Computed properties of Ba4Zr3SnO12 (Im-3m)

Ba4Zr3SnO12 was modelled from BaTiO3 (Pm-3m) by replacing Ti by Zr, then replacing 25% of the Zr by Pb in an ordered pattern, then replacing Pb by Sn.

VASP relaxed the cell in LDA, with PBE PAW potentials (O, Zr_sv, Sn_d, Ba_sv), a 520 eV cutoff, Gaussian smearing of 0.1 eV. That geometry also served for the hybrid HSE06@PBE (GPAW). A copy was also relaxed with the machine-learned potential MACE-MPA-0.

Computing times, on virtual CPUs of a shared server
Method | k-points | One run
LDA (VASP) | 5×5×5 | not given
r2SCAN+rVV10 (VASP) | 5×5×5 | not given
HSE06@PBE (GPAW) | 3×3×3 | 7.4 min on 8 CPUs
MACE-MPA-0 | n/a | under 1 s on 1 CPU
One run is the wall time to compute the 20-atom cell from scratch, at fixed geometry with those k-points, plus any analysis of its bands, orbitals and charges, which differs between methods.

The crystal is cubic (Im-3m). Its primitive cell in fractional coordinates:
a, b, c = 7.179, 7.179, 7.179 Å; α, β, γ = 109.47°, 70.53°, 70.53°
O 0.7509 0.2491 0
O 0.75 0.75 0.5
O 0.25 0.25 0.5
O 0.2491 0.7509 0
O 0 0.7509 0.7509
O 0 0.2491 0.2491
O 0.5 0.75 0.25
O 0.5 0.25 0.75
O 0.7509 0 0.2491
O 0.75 0.5 0.75
O 0.2491 0 0.7509
O 0.25 0.5 0.25
Sn 0 0 0
Zr 0 0.5 0.5
Zr 0.5 0 0.5
Zr 0.5 0.5 0
Ba 0.5 0 0
Ba 0.5 0.5 0.5
Ba 0 0 0.5
Ba 0 0.5 0

Band gap (eV): LDA gives 3.69, HSE06@PBE gives 5.69
Formation energy (eV/atom): LDA gives −3.438, MACE-MPA-0 gives −3.123
Volume per atom (Å³): LDA gives 14.24, MACE-MPA-0 gives 15.23
Bulk modulus (GPa): MACE-MPA-0 gives 144

In LDA the gap is indirect; the valence edge is mainly O p; the conduction edge is mainly Zr d.

The measured band gap is 4.5 eV (Alammar et al., 2024; on samples of about this composition whose sites are disordered), while HSE06@PBE gives 5.69 eV.

At 0 K, MACE-MPA-0 finds no imaginary vibration at the zone centre.